Tetragonal Ba2CaRuO6 from first principles

The starting structure is a calculated one from the Open Quantum Materials Database.

PBEsol: plane-wave DFT (our DFT code), gave the structure
SevenNet-0: machine-learned potential, relaxed for itself
r2SCAN: meta-GGA DFT (VASP), relaxed for itself
MN15-L: meta-GGA DFT (VASP), at the PBEsol geometry

Computing times, on virtual CPUs of a shared AMD EPYC server
Method | k-points | One run
PBEsol (our DFT code) | 7×7×7 | 68 s on 1 CPU
r2SCAN (VASP) | 7×7×7 | not given
MN15-L (VASP) | 7×7×7 | not given
HISS (our DFT code) | 7×7×7 | 63 s on 12 CPUs
HSE06 (our DFT code) | 7×7×7 | 64 s on 12 CPUs
HSE06 (VASP) | 4×4×4 | not given
SevenNet-0 | n/a | under 1 s on 1 CPU
PBEsol+DMFT (w2dynamics) | 8×8×8 | not given
One run is the wall time to compute the 10-atom cell from scratch, at fixed geometry with those k-points, plus any analysis of its bands, orbitals and charges, which differs between methods. DMFT's k-points and times are for primitive cells, which can have fewer atoms, and one run covers its bands and all the iterations of its loop.

PBEsol often misses the gap of magnetic compounds like this one. MN15-L is a nonseparable meta-GGA of the Minnesota family, fitted mostly to molecules. The density of states is a broadened average over interpolated bands, and can be 20% or more from the value at the Fermi level itself. Bulk Ba2CaRuO6 was computed with parallel spins. At its relaxed geometry under PBEsol, the lower of two antiparallel starts ends about 20 meV per magnetic atom lower, so the moment, gap and stability given are not the ground state's.

Tetragonal, I4/m (No. 87), with a = 5.845 Å, c = 8.310 Å
O 4e (0, 0, 0.270), 8h (0.293, 0.247, 0)
Ca 2a (0, 0, 0)
Ru 2b (0, 0, 1/2)
Ba 4d (0, 1/2, 1/4)

At 0 K, PBEsol finds no imaginary vibration at the zone centre, though the hybrid HSE06 in our DFT code finds it unstable in this magnetic order.

Property | Method and value
Formation energy (eV/atom) | PBEsol gives −2.289, SevenNet-0 gives −2.227, r2SCAN gives −2.474
Bulk modulus (GPa) | PBEsol gives 122
Density of states within 0.4 eV of E_F (states/eV per atom) | PBEsol gives 0.41, r2SCAN gives 0.34, MN15-L gives 0.32
Shear modulus (GPa) | PBEsol gives 41

The hybrid HISS in our DFT code disagrees on the density of states within 0.4 eV of E_F, giving 0.01 states/eV per atom. The hybrid HSE06 in our DFT code disagrees on the density of states within 0.4 eV of E_F, giving 0.06 states/eV per atom.